Monoclinic Ag2HgGaF6 from first principles

Ag2HgGaF6 was derived from Ag2AuGaF6 (C2/m) by replacing Au by Hg.

Structure relaxed by r2SCAN in our DFT code. Relaxed separately: the hybrid HSE06 (our DFT code), PBEsol (our DFT code) and the machine-learned potential PET-MAD-S 1.6.

Computing times, on virtual CPUs of a shared AMD EPYC server
Method | k-points | One run
r2SCAN (our DFT code) | 6×6×7 | 75 s on 1 CPU
PBEsol (our DFT code) | 6×6×7 | 48 s on 1 CPU
MGGAC (VASP) | 6×6×7 | not given
r2SCAN+SOC (our DFT code) | 6×6×7 | 1.8 min on 2 CPUs
HSE06 (our DFT code) | 6×6×7 | 79 s on 6 CPUs
PET-MAD-S 1.6 | n/a | under 1 s on 1 CPU
One run is the wall time to compute the 10-atom cell from scratch, at fixed geometry with those k-points, plus any analysis of its bands, orbitals and charges, which differs between methods.

A machine-learned potential finds that this structure, once disturbed, distorts and gains at least 30 meV per atom. HSE06 tends to make a metal's bands too wide and its moments too large, so a GGA is often nearer to measurement. The density of states is a broadened average over interpolated bands, and can be 20% or more from the value at the Fermi level itself.

Formation energy (eV/atom): r2SCAN gives −1.848, HSE06 gives −1.709, PBEsol gives −1.605, PET-MAD-S 1.6 gives −1.873
Volume per atom (Å³): r2SCAN gives 13.50, HSE06 gives 14.52, PBEsol gives 13.37, PET-MAD-S 1.6 gives 13.35
Density of states at E_F (states/eV per atom): r2SCAN gives 0.24, HSE06 gives 0.22, PBEsol gives 0.23
Highest phonon at Γ (cm⁻¹): r2SCAN gives 533, HSE06 gives 529, PBEsol gives 513, PET-MAD-S 1.6 gives 535

It has no band gap in r2SCAN, and the states at the Fermi level are mainly Hg s and F p. It has none in HSE06 either.

At 0 K, r2SCAN finds no imaginary vibration at the zone centre, though PBEsol finds it unstable against strain.

The crystal is monoclinic (C2/m). Its primitive cell in extended XYZ format, in Å:
10
Lattice="3.7197 -3.8365 0.0039 3.7197 3.8365 0.0039 -2.043 0 4.7282" pbc="T T T"
F 1.18 0 3.467
F 4.217 0 1.269
F 3.485 -1.359 3.44
F 1.911 1.359 1.296
F 1.911 -1.359 1.296
F 3.485 1.359 3.44
Ga 2.698 0 2.368
Ag 3.72 -2.352 0.004
Ag 3.72 2.352 0.004
Hg -1.021 0 2.364